Relaxed structures: InGa2Al3N6

In InGa2Al3N6, one Ga atom in 6 was replaced by Ge or Sn. All runs used one cell of 36 atoms, in which the atoms and the lattice relaxed.

InGa2Al3N6 (P31m), relaxed in r2SCAN:
{"group": "P31m", "cell": {"a": 5.545, "c": 5.188}, "sites": [["Al", "3c", 0, 0.3402, 0.0023], ["Ga", "2b", "1/3", "2/3", 0.5026], ["In", "1a", 0, 0, 0.4995], ["N", "1a", 0, 0, 0.9185], ["N", "2b", "1/3", "2/3", 0.8827], ["N", "3c", 0, 0.3604, 0.365]]}

InGa2Al3N6 (P31m), relaxed in PBEsol:
{"group": "P31m", "cell": {"a": 5.548, "c": 5.189}, "sites": [["Al", "3c", 0, 0.34, 0.0019], ["Ga", "2b", "1/3", "2/3", 0.503], ["In", "1a", 0, 0, 0.4998], ["N", "1a", 0, 0, 0.9178], ["N", "2b", "1/3", "2/3", 0.8825], ["N", "3c", 0, 0.36, 0.3655]]}

InGa2Al3N6 (P31m), relaxed in r2SCAN+D3(BJ):
{"group": "P31m", "cell": {"a": 5.529, "c": 5.172}, "sites": [["Al", "3c", 0, 0.3402, 0.0022], ["Ga", "2b", "1/3", "2/3", 0.5028], ["In", "1a", 0, 0, 0.4995], ["N", "1a", 0, 0, 0.9186], ["N", "2b", "1/3", "2/3", 0.8828], ["N", "3c", 0, 0.3605, 0.365]]}

InGa2Al3N6 (P31m), relaxed in HSE06:
{"group": "P31m", "cell": {"a": 5.543, "c": 5.177}, "sites": [["Al", "3c", 0, 0.3401, 0.0024], ["Ga", "2b", "1/3", "2/3", 0.5021], ["In", "1a", 0, 0, 0.4993], ["N", "1a", 0, 0, 0.9174], ["N", "2b", "1/3", "2/3", 0.8828], ["N", "3c", 0, 0.3593, 0.3657]]}

Ge substituting for Ga in InGa2Al3N6 (P31m), 1 in 6, relaxed in r2SCAN:
{"group": "R3", "cell": {"a": 9.626, "c": 15.61}, "sites": [["Al", "9b", 0.219, 0.7749, 0.6674], ["Al", "9b", 0.2192, 0.1134, 0.3344], ["Al", "9b", 0.2194, 0.1131, 0.6668], ["Ga", "3a", 0, 0, 0.1677], ["Ga", "3a", 0, 0, 0.5011], ["Ga", "9b", 0.0018, 0.6673, 0.8348], ["Ge", "3a", 0, 0, 0.8335], ["In", "9b", 0.0002, 0.3361, 0.833], ["N", "3a", 0, 0, 0.294], ["N", "3a", 0, 0, 0.6279], ["N", "3a", 0, 0, 0.9563], ["N", "9b", 0.0002, 0.3342, 0.9741], ["N", "9b", 0.0003, 0.6668, 0.2946], ["N", "9b", 0.2064, 0.1174, 0.7895], ["N", "9b", 0.2104, 0.7557, 0.1215], ["N", "9b", 0.2122, 0.1202, 0.1207]]}

Ge substituting for Ga in InGa2Al3N6 (P31m), 1 in 6, relaxed in PBEsol:
{"group": "R3", "cell": {"a": 9.63, "c": 15.616}, "sites": [["Al", "9b", 0.2191, 0.775, 0.0006], ["Al", "9b", 0.2193, 0.1133, 0.6676], ["Al", "9b", 0.2196, 0.1131, 0.9999], ["Ga", "3a", 0, 0, 0.5012], ["Ga", "3a", 0, 0, 0.8346], ["Ga", "9b", 0.0018, 0.6672, 0.1683], ["Ge", "3a", 0, 0, 0.1669], ["In", "9b", 0.0003, 0.336, 0.1665], ["N", "3a", 0, 0, 0.2898], ["N", "3a", 0, 0, 0.6273], ["N", "3a", 0, 0, 0.9612], ["N", "9b", 0.0002, 0.6668, 0.6278], ["N", "9b", 0.0003, 0.3342, 0.307], ["N", "9b", 0.2071, 0.1174, 0.1229], ["N", "9b", 0.2108, 0.7564, 0.455], ["N", "9b", 0.2124, 0.12, 0.4543]]}

Ge substituting for Ga in InGa2Al3N6 (P31m), 1 in 6, relaxed in r2SCAN+D3(BJ):
{"group": "R3", "cell": {"a": 9.597, "c": 15.562}, "sites": [["Al", "9b", 0.219, 0.7749, 0.0007], ["Al", "9b", 0.2192, 0.1134, 0.6677], ["Al", "9b", 0.2195, 0.1131, 0.0001], ["Ga", "3a", 0, 0, 0.5011], ["Ga", "3a", 0, 0, 0.8345], ["Ga", "9b", 0.0018, 0.6673, 0.1682], ["Ge", "3a", 0, 0, 0.1668], ["In", "9b", 0.0001, 0.336, 0.1663], ["N", "3a", 0, 0, 0.2897], ["N", "3a", 0, 0, 0.6274], ["N", "3a", 0, 0, 0.9613], ["N", "9b", 0.0003, 0.3343, 0.3074], ["N", "9b", 0.0003, 0.6667, 0.6279], ["N", "9b", 0.2064, 0.1175, 0.1228], ["N", "9b", 0.2103, 0.7556, 0.4548], ["N", "9b", 0.2122, 0.1202, 0.454]]}

Ge substituting for Ga in InGa2Al3N6 (P31m), 1 in 6, relaxed in HSE06:
{"group": "R3", "cell": {"a": 9.62, "c": 15.585}, "sites": [["Al", "9b", 0.219, 0.775, 0.6673], ["Al", "9b", 0.2193, 0.1133, 0.3345], ["Al", "9b", 0.2193, 0.113, 0.6668], ["Ga", "3a", 0, 0, 0.1675], ["Ga", "3a", 0, 0, 0.5009], ["Ga", "9b", 0.0018, 0.6673, 0.8346], ["Ge", "3a", 0, 0, 0.8334], ["In", "9b", 0.0004, 0.3357, 0.833], ["N", "3a", 0, 0, 0.2942], ["N", "3a", 0, 0, 0.6279], ["N", "3a", 0, 0, 0.9562], ["N", "9b", 0.0001, 0.3343, 0.9736], ["N", "9b", 0.0004, 0.6669, 0.2946], ["N", "9b", 0.2065, 0.1169, 0.7897], ["N", "9b", 0.2111, 0.7571, 0.1218], ["N", "9b", 0.2125, 0.1197, 0.1209]]}

Sn substituting for Ga in InGa2Al3N6 (P31m), 1 in 6, relaxed in r2SCAN:
{"group": "R3", "cell": {"a": 9.67, "c": 15.763}, "sites": [["Al", "9b", 0.2182, 0.7749, 0.0037], ["Al", "9b", 0.2189, 0.7745, 0.6646], ["Al", "9b", 0.2199, 0.1132, 0.6676], ["Ga", "3a", 0, 0, 0.5011], ["Ga", "3a", 0, 0, 0.8334], ["Ga", "9b", 0, 0.6636, 0.1679], ["In", "9b", 0.0001, 0.3355, 0.1671], ["N", "3a", 0, 0, 0.3027], ["N", "3a", 0, 0, 0.6275], ["N", "3a", 0, 0, 0.9607], ["N", "9b", 0, 0.6675, 0.2936], ["N", "9b", 0.0007, 0.3339, 0.9728], ["N", "9b", 0.2068, 0.7642, 0.7842], ["N", "9b", 0.2124, 0.7594, 0.1229], ["N", "9b", 0.2127, 0.1196, 0.7878], ["Sn", "3a", 0, 0, 0.1687]]}

Sn substituting for Ga in InGa2Al3N6 (P31m), 1 in 6, relaxed in PBEsol:
{"group": "R3", "cell": {"a": 9.674, "c": 15.76}, "sites": [["Al", "9b", 0.2182, 0.775, 0.0035], ["Al", "9b", 0.219, 0.7746, 0.6643], ["Al", "9b", 0.2199, 0.1131, 0.6675], ["Ga", "3a", 0, 0, 0.5012], ["Ga", "3a", 0, 0, 0.8336], ["Ga", "9b", 0.0001, 0.6637, 0.168], ["In", "9b", 0.0002, 0.3357, 0.1672], ["N", "3a", 0, 0, 0.3025], ["N", "3a", 0, 0, 0.6275], ["N", "3a", 0, 0, 0.9606], ["N", "9b", 0.0001, 0.6676, 0.2936], ["N", "9b", 0.0007, 0.334, 0.9726], ["N", "9b", 0.2069, 0.7647, 0.7844], ["N", "9b", 0.2126, 0.7597, 0.1231], ["N", "9b", 0.2129, 0.1194, 0.788], ["Sn", "3a", 0, 0, 0.1687]]}

Sn substituting for Ga in InGa2Al3N6 (P31m), 1 in 6, relaxed in r2SCAN+D3(BJ):
{"group": "R3", "cell": {"a": 9.64, "c": 15.716}, "sites": [["Al", "9b", 0.2182, 0.7749, 0.0038], ["Al", "9b", 0.2189, 0.7745, 0.6645], ["Al", "9b", 0.2199, 0.1132, 0.6675], ["Ga", "3a", 0, 0, 0.5012], ["Ga", "3a", 0, 0, 0.8334], ["Ga", "9b", 0.003, 0.6697, 0.5013], ["In", "9b", 0.0001, 0.3354, 0.1671], ["N", "3a", 0, 0, 0.3029], ["N", "3a", 0, 0, 0.6275], ["N", "3a", 0, 0, 0.9606], ["N", "9b", 0, 0.6676, 0.2936], ["N", "9b", 0.0007, 0.3339, 0.9729], ["N", "9b", 0.2067, 0.7641, 0.7841], ["N", "9b", 0.2124, 0.7594, 0.1229], ["N", "9b", 0.2127, 0.1196, 0.7878], ["Sn", "3a", 0, 0, 0.1688]]}

Sn substituting for Ga in InGa2Al3N6 (P31m), 1 in 6, relaxed in HSE06:
{"group": "R3", "cell": {"a": 9.663, "c": 15.73}, "sites": [["Al", "9b", 0.2183, 0.775, 0.6703], ["Al", "9b", 0.219, 0.7746, 0.3312], ["Al", "9b", 0.22, 0.1131, 0.3343], ["Ga", "3a", 0, 0, 0.1675], ["Ga", "3a", 0, 0, 0.4999], ["Ga", "9b", 0.0001, 0.664, 0.8344], ["In", "9b", 0.0002, 0.3354, 0.8337], ["N", "3a", 0, 0, 0.2942], ["N", "3a", 0, 0, 0.6273], ["N", "3a", 0, 0, 0.9692], ["N", "9b", 0.0006, 0.3338, 0.6391], ["N", "9b", 0.0008, 0.6667, 0.627], ["N", "9b", 0.2076, 0.7646, 0.4512], ["N", "9b", 0.213, 0.7603, 0.7897], ["N", "9b", 0.2133, 0.1193, 0.4548], ["Sn", "3a", 0, 0, 0.8353]]}
